Relaxed structures: Ge4STe3

One point defect at a time was put into Ge4STe3: Ge vacancy (site 3 of 4); Te-on-Ge antisite (site 4 of 4); Ge-on-Te antisite (site 3 of 3). The perfect cell has 32 atoms. Its lattice was held, and the atoms relaxed.

Ge4STe3 (Pm), relaxed in r2SCAN (VASP):
{"group": "Pm", "cell": {"a": 7.063, "b": 4.083, "c": 7.738, "beta": 107.95}, "sites": [["Ge", "1a", 0.0318, 0, 0.0239], ["Ge", "1a", 0.5037, 0, 0.5061], ["Ge", "1b", 0.0005, 0.5, 0.5078], ["Ge", "1b", 0.4808, 0.5, 0.0214], ["S", "1b", 0.2289, 0.5, 0.1777], ["Te", "1a", 0.2379, 0, 0.7148], ["Te", "1a", 0.7373, 0, 0.215], ["Te", "1b", 0.737, 0.5, 0.7074]]}

Ge4STe3 (Pm), relaxed in PBEsol (GPAW):
{"group": "Pm", "cell": {"a": 7.058, "b": 4.064, "c": 7.258, "beta": 109.13}, "sites": [["Ge", "1a", 0.0348, 0, 0.0232], ["Ge", "1a", 0.5013, 0, 0.4943], ["Ge", "1b", 0.4681, 0.5, 0.0093], ["Ge", "1b", 0.9881, 0.5, 0.4918], ["S", "1b", 0.2383, 0.5, 0.2012], ["Te", "1a", 0.2423, 0, 0.7172], ["Te", "1a", 0.7425, 0, 0.216], ["Te", "1b", 0.7426, 0.5, 0.7208]]}

Ge4STe3 (Pm), relaxed in PBE (CP2K):
{"group": "Pm", "cell": {"a": 7.185, "b": 4.146, "c": 7.692, "beta": 108.37}, "sites": [["Ge", "1a", 0.0351, 0, 0.0267], ["Ge", "1a", 0.5027, 0, 0.5015], ["Ge", "1b", 0.4757, 0.5, 0.0181], ["Ge", "1b", 0.9953, 0.5, 0.5026], ["S", "1b", 0.2336, 0.5, 0.1875], ["Te", "1a", 0.2389, 0, 0.7134], ["Te", "1a", 0.7388, 0, 0.2137], ["Te", "1b", 0.7379, 0.5, 0.7106]]}

A neutral Ge vacancy (site 3 of 4) in Ge4STe3 (Pm), 32-atom cell, relaxed in r2SCAN (VASP):
31
Lattice="-4.6943 0 -7.3515 7.0631 8.165 -0.0151 7.0631 -8.165 -0.0151" pbc="T T T"
Ge 5.769 2.041 -7.353
Te 7.066 -4.086 -5.28
Te 0.003 0.004 -5.265
Te 7.132 0.045 -5.295
Te 3.528 2.041 -5.308
Te 7.132 4.038 -5.295
Te 3.606 -6.124 -5.219
Te 3.519 -1.981 -5.242
Te 3.519 6.064 -5.242
Ge 4.761 -4.013 -3.785
Ge 8.231 -2.053 -3.833
Ge 1.168 -2.029 -3.818
Ge -2.303 -0.069 -3.77
Ge 4.646 0.095 -3.776
Ge 4.646 3.987 -3.776
Ge 8.374 2.041 -3.724
Te 9.507 -4.11 -1.628
Te 2.444 0.027 -1.613
Te 9.356 -0.014 -1.57
Te 9.356 4.096 -1.57
S 5.881 2.041 -1.407
S 5.862 -2.077 -1.288
S 5.862 6.16 -1.288
S 5.84 -6.124 -1.24
Ge 3.794 2.041 -0.252
Ge 6.898 -0.063 -0.219
Ge 6.898 4.146 -0.219
Ge 6.866 -8.028 -0.149
Ge 6.866 -4.22 -0.149
Ge 10.831 -2.166 -0.08
Ge 3.768 -1.916 -0.065

A neutral Ge vacancy (site 3 of 4) in Ge4STe3 (Pm), 32-atom cell, relaxed in PBEsol (GPAW):
31
Lattice="-4.6918 0 -6.8483 7.0575 8.1276 -0.0129 7.0575 -8.1276 -0.0129" pbc="T T T"
Ge 5.882 2.032 -6.757
Te 3.569 -6.096 -4.951
Te 3.536 -2.005 -4.951
Te 3.51 2.032 -4.996
Te 3.536 6.069 -4.951
Te 7.099 -4.128 -4.938
Te 7.092 -0.006 -4.946
Te 0.041 0.064 -4.925
Te 7.092 4.07 -4.946
Ge 4.714 -4.03 -3.408
Ge 8.308 -2.073 -3.407
Ge 1.25 -1.991 -3.394
Ge 4.626 0.068 -3.416
Ge 8.366 2.032 -3.366
Ge 4.626 3.996 -3.416
Ge 4.714 8.094 -3.408
Te 9.429 -4.112 -1.547
Te 2.372 0.049 -1.534
Te 9.397 -0.019 -1.521
Te 9.397 4.083 -1.521
S 5.841 -2.015 -1.368
S 5.872 2.032 -1.421
S 5.841 6.079 -1.368
S 5.813 -6.096 -1.322
Ge 6.809 -4.161 -0.168
Ge 6.872 -0.019 -0.191
Ge 13.866 0.097 -0.18
Ge 6.872 4.083 -0.191
Ge 3.817 2.032 -0.1
Ge 10.843 -2.181 -0.02
Ge 3.785 -1.883 -0.007

A neutral Ge vacancy (site 3 of 4) in Ge4STe3 (Pm), 32-atom cell, relaxed in PBE (CP2K):
31
Lattice="-4.7755 0 -7.2903 7.1845 8.2917 -0.0144 7.1845 -8.2917 -0.0144" pbc="T T T"
Ge 5.877 2.073 -7.269
Te 7.271 0.039 -5.251
Te 7.271 4.106 -5.251
Te 3.687 -6.219 -5.179
Te 7.214 -4.173 -5.234
Te 3.602 -2.021 -5.218
Te 0.03 0.027 -5.22
Te 3.545 2.073 -5.248
Te 3.602 6.167 -5.218
Ge 1.225 -2.052 -3.752
Ge 8.41 -2.094 -3.766
Ge 4.841 -4.076 -3.701
Ge -2.343 -0.07 -3.687
Ge 4.688 0.098 -3.7
Ge 4.688 4.048 -3.7
Ge 8.551 2.073 -3.643
Te 9.689 -4.171 -1.629
Te 2.505 0.025 -1.614
Te 9.541 -0.03 -1.568
Te 9.541 4.176 -1.568
S 5.991 2.073 -1.472
S 5.823 -6.219 -1.254
S 5.951 -2.117 -1.337
S 5.951 6.263 -1.337
Ge 7.007 -0.066 -0.255
Ge 7.007 4.212 -0.255
Ge 6.9 -4.278 -0.155
Ge 14.085 0.132 -0.169
Ge 3.899 2.073 -0.245
Ge 11.036 -2.226 -0.047
Ge 3.851 -1.92 -0.033

A neutral Te-on-Ge antisite (site 4 of 4) in Ge4STe3 (Pm), 32-atom cell, relaxed in r2SCAN (VASP) (doubtful: the result may have an error that comes from the set-up or the analysis):
32
Lattice="-4.6943 0 -7.3515 7.0631 8.165 -0.0151 7.0631 -8.165 -0.0151" pbc="T T T"
Te 7.062 0.012 -5.315
Te 7.062 4.071 -5.315
Te 3.522 -6.124 -5.237
Te 7.056 -4.116 -5.196
Te 3.541 -2.017 -5.199
Te -0.007 0.033 -5.181
Te 3.541 6.1 -5.199
Te 3.479 2.041 -5.068
Ge 1.19 -2.063 -3.798
Ge 8.253 -2.02 -3.813
Ge 8.239 2.041 -3.805
Ge 4.678 -4.07 -3.726
Ge 4.715 0.027 -3.684
Ge 11.741 -0.013 -3.742
Ge 4.715 4.056 -3.684
Ge 1.172 2.041 -3.47
S 6.364 -6.124 -1.651
Te 9.281 -0.16 -1.682
Te 9.281 4.242 -1.682
Te 9.494 -4.072 -1.596
Te 2.431 -0.01 -1.581
S 5.852 -2.031 -1.3
S 5.859 2.041 -1.311
S 5.852 6.113 -1.3
Ge 7 -8.006 -0.27
Ge 7 -4.242 -0.27
Ge 6.846 -0.058 -0.17
Te 10.448 2.041 -0.233
Ge 6.846 4.14 -0.17
Ge 3.769 -2.035 -0.113
Ge 10.832 -2.047 -0.128
Ge 3.758 2.041 -0.149

A neutral Te-on-Ge antisite (site 4 of 4) in Ge4STe3 (Pm), 32-atom cell, relaxed in PBEsol (GPAW) (doubtful: the result may have an error that comes from the set-up or the analysis):
32
Lattice="-4.6918 0 -6.8483 7.0575 8.1276 -0.0129 7.0575 -8.1276 -0.0129" pbc="T T T"
Te 6.065 2.032 -6.848
Te 3.481 -6.096 -4.968
Te 7.031 -4.096 -4.939
Te 3.513 -2.026 -4.947
Te 7.073 -0.076 -4.851
Te -0.027 0.032 -4.926
Te 3.549 2.032 -4.944
Te 7.073 4.14 -4.851
Te 3.513 6.09 -4.947
Ge 4.663 -4.067 -3.42
Ge 8.32 -2.1 -3.355
Ge 4.696 -0.011 -3.367
Ge 11.721 0.003 -3.433
Ge 4.696 4.075 -3.367
Ge 1.262 -1.964 -3.342
Ge 1.186 2.032 -3.257
Ge 8.296 2.032 -3.345
S 6.23 -6.096 -1.72
Te 9.315 -0.106 -1.582
Te 9.315 4.17 -1.582
Te 9.401 -4.064 -1.472
Te 2.343 0 -1.459
S 5.814 -2.019 -1.391
S 5.844 2.032 -1.405
S 5.814 6.083 -1.391
Ge 6.876 -8.068 -0.243
Ge 6.876 -4.123 -0.243
Ge 6.829 -0.007 -0.172
Ge 6.829 4.071 -0.172
Ge 3.782 -2.05 -0.019
Ge 10.84 -2.014 -0.032
Ge 3.792 2.032 -0.035

A neutral Te-on-Ge antisite (site 4 of 4) in Ge4STe3 (Pm), 32-atom cell, relaxed in PBE (CP2K) (doubtful: the result may have an error that comes from the set-up or the analysis):
32
Lattice="-4.7755 0 -7.2903 7.1845 8.2917 -0.0144 7.1845 -8.2917 -0.0144" pbc="T T T"
Te 3.559 -6.219 -5.214
Te 7.169 -4.171 -5.192
Te 3.599 -2.049 -5.183
Te -0.016 0.025 -5.178
Te 7.194 -0.036 -5.173
Te 7.194 4.182 -5.173
Te 3.599 6.194 -5.183
Te 3.578 2.073 -5.135
Ge 4.754 -4.143 -3.684
Ge 11.939 -0.003 -3.699
Ge 8.42 2.073 -3.672
Ge 8.468 -2.134 -3.649
Ge 1.283 -2.011 -3.634
Ge 4.785 0.016 -3.633
Ge 4.785 4.13 -3.633
Ge 1.159 2.073 -3.499
S 6.391 -6.219 -1.808
Te 9.603 -4.135 -1.565
Te 9.486 -0.094 -1.646
Te 2.418 -0.01 -1.551
Te 9.486 4.24 -1.646
S 5.927 -2.069 -1.387
S 5.952 2.073 -1.374
S 5.927 6.215 -1.387
Ge 7.018 -8.173 -0.326
Ge 7.018 -4.265 -0.326
Ge 6.952 -0.032 -0.203
Ge 6.952 4.177 -0.203
Ge 3.834 -2.087 -0.106
Ge 11.019 -2.058 -0.121
Ge 3.852 2.073 -0.097
Te 10.84 2.073 -0.031

A neutral Ge-on-Te antisite (site 3 of 3) in Ge4STe3 (Pm), 32-atom cell, relaxed in r2SCAN (VASP):
32
Lattice="-4.6943 0 -7.3515 7.0631 8.165 -0.0151 7.0631 -8.165 -0.0151" pbc="T T T"
Ge 2.417 -7.739 -7.187
Ge 2.417 -4.509 -7.187
Ge 3.555 -6.124 -5.341
Te 7.051 -4.064 -5.301
Te -0.012 -0.019 -5.286
Te 3.536 -2.006 -5.189
Te 7.06 0.024 -5.213
Te 7.06 4.059 -5.213
Te 3.536 6.089 -5.189
Te 3.538 2.041 -5.139
Ge 8.495 2.041 -3.97
Ge 4.603 -8.039 -3.944
Ge 4.603 -4.209 -3.944
Ge 1.192 2.041 -3.774
Ge 1.206 -2.045 -3.734
Ge 8.269 -2.038 -3.749
Ge 4.716 0.005 -3.604
Ge 4.716 4.078 -3.604
Te 9.38 -4.108 -1.588
Te 2.317 0.025 -1.573
Te 9.421 0.02 -1.635
Te 9.421 4.062 -1.635
S 5.792 -1.791 -1.42
S 5.783 2.041 -1.414
S 5.792 5.874 -1.42
S 5.912 -6.124 -1.165
Ge 6.823 0.008 -0.251
Ge 6.823 4.074 -0.251
Ge 10.832 -2.11 -0.244
Ge 3.769 -1.973 -0.229
Ge 3.696 2.041 -0.191
Ge 10.703 2.041 -0.139

A neutral Ge-on-Te antisite (site 3 of 3) in Ge4STe3 (Pm), 32-atom cell, relaxed in PBEsol (GPAW):
32
Lattice="-4.6918 0 -6.8483 7.0575 8.1276 -0.0129 7.0575 -8.1276 -0.0129" pbc="T T T"
Ge -1.065 2.032 -6.833
Ge 2.372 -7.793 -6.726
Ge 2.372 -4.398 -6.726
Ge 3.611 -6.096 -5.063
Te 7.031 -4.047 -4.955
Te 3.506 -1.988 -4.932
Te -0.027 -0.017 -4.942
Te 7.029 0.016 -4.923
Te 3.528 2.032 -4.911
Te 7.029 4.047 -4.923
Te 3.506 6.052 -4.932
Ge 4.567 -8.026 -3.589
Ge 4.567 -4.165 -3.589
Ge 8.562 2.032 -3.617
Ge 1.238 -2.052 -3.362
Ge 8.296 -2.011 -3.375
Ge 1.27 2.032 -3.405
Ge 4.72 0.009 -3.265
Ge 4.72 4.055 -3.265
Te 9.366 -4.069 -1.516
Te 2.309 0.005 -1.503
Te 9.364 0.031 -1.545
Te 9.364 4.033 -1.545
S 5.795 -1.839 -1.45
S 5.694 2.032 -1.375
S 5.795 5.903 -1.45
S 5.909 -6.096 -1.297
Ge 6.811 0.025 -0.188
Ge 6.811 4.039 -0.188
Ge 3.819 -2.022 -0.118
Ge 10.877 -2.042 -0.131
Ge 10.829 2.032 -0.067

A neutral Ge-on-Te antisite (site 3 of 3) in Ge4STe3 (Pm), 32-atom cell, relaxed in PBE (CP2K):
32
Lattice="-4.7755 0 -7.2903 7.1845 8.2917 -0.0144 7.1845 -8.2917 -0.0144" pbc="T T T"
Ge 2.339 -7.928 -7.17
Ge 2.339 -4.51 -7.17
Ge 3.771 -6.219 -5.406
Te 7.167 -4.122 -5.236
Te 3.591 -2.005 -5.167
Te -0.017 -0.023 -5.221
Te 7.186 0.039 -5.154
Te 7.186 4.107 -5.154
Te 3.591 6.151 -5.167
Te 3.582 2.073 -5.095
Ge 8.76 2.073 -4.081
Ge 4.673 -8.198 -3.89
Ge 4.673 -4.239 -3.89
Ge 8.438 -2.075 -3.663
Ge 1.215 2.073 -3.683
Ge 1.254 -2.071 -3.649
Ge 4.76 0.033 -3.49
Ge 4.76 4.113 -3.49
Te 9.561 -4.155 -1.564
Te 2.377 0.009 -1.55
Te 9.55 0.034 -1.632
Te 9.55 4.112 -1.632
S 5.852 2.073 -1.453
S 5.912 -1.904 -1.428
S 5.912 6.05 -1.428
S 5.962 -6.219 -1.217
Ge 6.942 -0.033 -0.255
Ge 6.942 4.179 -0.255
Ge 11.041 -2.102 -0.219
Ge 3.856 -2.044 -0.205
Ge 3.799 2.073 -0.153
Ge 10.884 2.073 -0.107
